Relaxed structures: KAu2PSe4

In KAu2PSe4, one P atom in 4 was replaced by Si, Ge or Sb. All runs used one cell of 32 atoms, in which the atoms and the lattice relaxed.

KAu2PSe4 (I222), relaxed in r2SCAN+D3(BJ)-ATM:
{"group": "I222", "cell": {"a": 6.437, "b": 8.122, "c": 8.4}, "sites": [["Au", "4j", 0, 0.5, 0.1768], ["K", "2a", 0, 0, 0], ["P", "2c", 0, 0, 0.5], ["Se", "8k", 0.1885, 0.169, 0.3466]]}

Si substituting for P in KAu2PSe4 (I222), 1 in 4, relaxed in r2SCAN:
{"group": "F222", "cell": {"a": 13.178, "b": 15.601, "c": 17.218}, "sites": [["Au", "16k", 0.0008, 0.2459, 0.8332], ["Au", "16k", 0.2489, 0, 0.5828], ["K", "8g", 0, 0, 0.247], ["K", "8h", 0.25, 0.25, 0.502], ["P", "4b", 0, 0, 0.5], ["P", "4c", 0.25, 0.25, 0.25], ["P", "4d", 0.25, 0.25, 0.75], ["Se", "16k", 0.0933, 0.0866, 0.4247], ["Se", "16k", 0.0973, 0.0882, 0.9236], ["Se", "16k", 0.1542, 0.1646, 0.6752], ["Se", "16k", 0.157, 0.1629, 0.1745], ["Si", "4a", 0, 0, 0]]}

Si substituting for P in KAu2PSe4 (I222), 1 in 4, relaxed in PBEsol:
{"group": "F222", "cell": {"a": 13.138, "b": 14.954, "c": 16.981}, "sites": [["Au", "16k", 0.0013, 0.244, 0.8338], ["Au", "16k", 0.249, 0.0019, 0.4164], ["K", "8g", 0, 0, 0.2479], ["K", "8h", 0.25, 0.25, 0.5018], ["P", "4b", 0, 0, 0.5], ["P", "4c", 0.25, 0.25, 0.25], ["P", "4d", 0.25, 0.25, 0.75], ["Se", "16k", 0.0927, 0.0914, 0.4235], ["Se", "16k", 0.098, 0.0918, 0.9225], ["Se", "16k", 0.1537, 0.1607, 0.674], ["Se", "16k", 0.1572, 0.1582, 0.1733], ["Si", "4a", 0, 0, 0]]}

Ge substituting for P in KAu2PSe4 (I222), 1 in 4, relaxed in r2SCAN:
{"group": "F222", "cell": {"a": 13.217, "b": 15.614, "c": 17.271}, "sites": [["Au", "16k", 0.0009, 0.2451, 0.8327], ["Au", "16k", 0.247, 0.0009, 0.583], ["Ge", "4a", 0, 0, 0], ["K", "8g", 0, 0, 0.248], ["K", "8h", 0.25, 0.25, 0.5016], ["P", "4b", 0, 0, 0.5], ["P", "4c", 0.25, 0.25, 0.25], ["P", "4d", 0.25, 0.25, 0.75], ["Se", "16k", 0.0928, 0.0867, 0.425], ["Se", "16k", 0.1009, 0.09, 0.9202], ["Se", "16k", 0.1539, 0.1651, 0.6753], ["Se", "16k", 0.1571, 0.163, 0.1748]]}

Ge substituting for P in KAu2PSe4 (I222), 1 in 4, relaxed in PBEsol:
{"group": "F222", "cell": {"a": 13.177, "b": 14.966, "c": 17.037}, "sites": [["Au", "16k", 0.0016, 0.2426, 0.8333], ["Au", "16k", 0.2467, 0.0008, 0.4163], ["Ge", "4a", 0, 0, 0], ["K", "8g", 0, 0, 0.2489], ["K", "8h", 0.25, 0.25, 0.5011], ["P", "4b", 0, 0, 0.5], ["P", "4c", 0.25, 0.25, 0.25], ["P", "4d", 0.25, 0.25, 0.75], ["Se", "16k", 0.092, 0.0916, 0.4238], ["Se", "16k", 0.1018, 0.0935, 0.9188], ["Se", "16k", 0.1532, 0.1614, 0.6742], ["Se", "16k", 0.1575, 0.1582, 0.1737]]}

Sb substituting for P in KAu2PSe4 (I222), 1 in 4, relaxed in r2SCAN:
{"group": "F222", "cell": {"a": 13.007, "b": 16.72, "c": 17.214}, "sites": [["Au", "16k", 0.0004, 0.2489, 0.1645], ["Au", "16k", 0.2444, 0.0007, 0.588], ["K", "8g", 0, 0, 0.2532], ["K", "8h", 0.25, 0.25, 0.5009], ["P", "4b", 0, 0, 0.5], ["P", "4c", 0.25, 0.25, 0.25], ["P", "4d", 0.25, 0.25, 0.75], ["Sb", "4a", 0, 0, 0], ["Se", "16k", 0.0925, 0.0831, 0.4253], ["Se", "16k", 0.1065, 0.0884, 0.9122], ["Se", "16k", 0.1545, 0.1692, 0.6748], ["Se", "16k", 0.1564, 0.1683, 0.1744]]}

Sb substituting for P in KAu2PSe4 (I222), 1 in 4, relaxed in PBEsol:
{"group": "F222", "cell": {"a": 12.932, "b": 15.903, "c": 17.148}, "sites": [["Au", "16k", 0, 0.2477, 0.165], ["Au", "16k", 0.2448, 0.0006, 0.4128], ["K", "8g", 0, 0, 0.2532], ["K", "8h", 0.25, 0.25, 0.5004], ["P", "4b", 0, 0, 0.5], ["P", "4c", 0.25, 0.25, 0.25], ["P", "4d", 0.25, 0.25, 0.75], ["Sb", "4a", 0, 0, 0], ["Se", "16k", 0.092, 0.0882, 0.4247], ["Se", "16k", 0.107, 0.0931, 0.911], ["Se", "16k", 0.1542, 0.1648, 0.6742], ["Se", "16k", 0.1567, 0.1634, 0.1739]]}

Sb substituting for P in KAu2PSe4 (I222), 1 in 4, relaxed in r2SCAN+D3(BJ)-ATM:
{"group": "F222", "cell": {"a": 12.982, "b": 16.413, "c": 16.905}, "sites": [["Au", "16k", 0.0006, 0.2488, 0.1629], ["Au", "16k", 0.2444, 0.0002, 0.5896], ["K", "8g", 0, 0, 0.2532], ["K", "8h", 0.25, 0.25, 0.5005], ["P", "4b", 0, 0, 0.5], ["P", "4c", 0.25, 0.25, 0.25], ["P", "4d", 0.25, 0.25, 0.75], ["Sb", "4a", 0, 0, 0], ["Se", "16k", 0.0924, 0.0851, 0.4246], ["Se", "16k", 0.1067, 0.0902, 0.9114], ["Se", "16k", 0.1542, 0.1674, 0.6741], ["Se", "16k", 0.1565, 0.1665, 0.1736]]}
